Computed properties of PdZrSb2 (P4/nmm)

The starting structure is a calculated one from the Open Quantum Materials Database.

Structure relaxed by r2SCAN in our DFT code. Also run on that structure: the hybrid HSE06 (our DFT code) and the hybrid HSE12s+SOC (our DFT code). Relaxed separately: PBEsol (our DFT code).

Computing times, on virtual CPUs of a shared AMD EPYC server
Method | k-points | One run
r2SCAN (our DFT code) | 8×8×4 | 63 s on 1 CPU
r2SCAN (VASP) | 8×8×4 | not given
PBEsol (our DFT code) | 8×8×4 | 36 s on 1 CPU
r2SCAN+SOC (our DFT code) | 8×8×4 | 2.1 min on 2 CPUs
HSE06 (our DFT code) | 8×8×4 | 63 s on 8 CPUs
HSE12s+SOC (our DFT code) | 8×8×4 | 6.3 min on 16 CPUs
One run is the wall time to compute the 8-atom cell from scratch, at fixed geometry with those k-points, plus any analysis of its bands, orbitals and charges, which differs between methods.

HSE06 tends to make a metal's bands too wide and its moments too large, so a GGA is often nearer to measurement. HSE12s+SOC tends to make a metal's bands too wide and its moments too large, so a GGA is often nearer to measurement. HSE12s is a refit of the screened hybrid HSE06, with more exact exchange of half the range. The density of states is a broadened average over interpolated bands, and can be 20% or more from the value at the Fermi level itself.

The crystal is tetragonal (P4/nmm). Its primitive cell in POSCAR format:
PdZrSb2
1.0
4.2471 0 0
0 4.2471 0
0 0 9.4284
Zr Pd Sb
2 2 4
Direct
0.5 0 0.2606
0 0.5 0.7394
0 0 0
0.5 0.5 0
0 0 0.5
0.5 0.5 0.5
0.5 0 0.8247
0 0.5 0.1753

At 0 K, PBEsol finds no imaginary vibration at the zone centre.

Property | Method and value
Formation energy (eV/atom) | r2SCAN gives −0.599, PBEsol gives −0.613
Volume per atom (Å³) | r2SCAN gives 21.26, PBEsol gives 20.60
Bulk modulus (GPa) | PBEsol gives 111
Density of states at E_F (states/eV per atom) | r2SCAN gives 0.36, HSE06 gives 0.29, PBEsol gives 0.40, HSE12s+SOC gives 0.29
Shear modulus (GPa) | PBEsol gives 43
Debye temperature from elasticity (K) | PBEsol gives 266
Highest phonon at Γ (cm⁻¹) | PBEsol gives 186

It has no band gap in r2SCAN, and the states at the Fermi level are mainly Zr d and Sb p. It has none in HSE06 or HSE12s+SOC either.